Triclinic V2SeS3N6Cl4 from first principles

This crystal was derived from VS2N3Cl2 (P-1) by replacing 25% of the S by Se in an ordered pattern.

VASP relaxed the cell in r2SCAN+D3(BJ), with PBE PAW potentials (N, S, Cl, V_sv, Se), a 520 eV cutoff, Gaussian smearing of 0.02 eV. A copy was also relaxed with the hybrid HSE06+D3 (VASP).

Computing times, on virtual CPUs of a shared Intel Xeon server
Method | k-points | One run
r2SCAN+D3(BJ) (VASP) | 4×4×3 | not given
r2SCAN+D3(BJ) (GPAW) | 4×4×3 | 24 min on 8 CPUs
r2SCAN (VASP) | 4×4×3 | not given
HSE06+D3 (VASP) | 3×3×2 | not given
M05 (VASP) | 3×2×2 | not given
One run is the wall time to compute the 16-atom cell from scratch, at fixed geometry with those k-points, plus any analysis of its bands, orbitals and charges, which differs between methods. Semilocal runs correct the energies, forces and stresses of HSE06+D3 (VASP) for a coarse k-mesh, and a single run's time leaves them out.

The HSE06+D3 k-mesh misses a band edge, which was reached by a step of 0.19 eV along the r2SCAN+D3(BJ) bands. The formation energy's elemental references include the S8 molecule. HSE06+D3 (VASP): In tests on layered crystals, this functional mostly had a layer's own lattice within 1%, but put the layers 2 to 3% too far apart. The HSE06+D3 k-mesh is coarse, which can put its gap about 0.05 eV off.

The crystal is triclinic (P1). Its primitive cell in extended XYZ format, in Å:
16
Lattice="5.6421 0.0242 0.0099 -0.8769 6.8525 0.0261 -1.2672 -0.8729 7.5856" pbc="T T T"
N -1.802 4.129 7.103
N 5.206 1.8 0.599
N -1.222 5.77 4.854
N 4.722 0.255 2.691
N 1.224 1.812 2.567
N 2.277 4.199 5.034
Se -0.65 5.299 6.469
S 4.242 0.755 1.271
S 0.908 2.417 1.156
S 2.553 3.579 6.435
Cl -0.165 1.956 5.258
Cl 3.659 4.031 2.351
Cl 0.937 5.726 2.487
Cl 2.556 0.285 5.101
V 0.58 0.615 3.623
V 2.958 5.401 3.974

At 0 K, the machine-learned potential PET-OMat-S+D3(BJ) finds no imaginary vibration in a supercell of 64 atoms.

Property | r2SCAN+D3(BJ) | HSE06+D3
Band gap (eV) | 0.81 | 1.74
Formation energy (eV/atom) | −0.386 | n/a
Volume per atom (Å³) | 18.35 | 19.75
Harmonic-mean hole mass (m_e) | 4.23 | n/a

In r2SCAN+D3(BJ) the gap is nearly direct. In GPAW, r2SCAN+D3(BJ) gives a formation energy of −0.343 eV/atom. M05 typically makes a semiconductor's gap 0.8 eV too wide. The hybrid M05 in the program VASP disagrees on the band gap, giving 2.32 eV.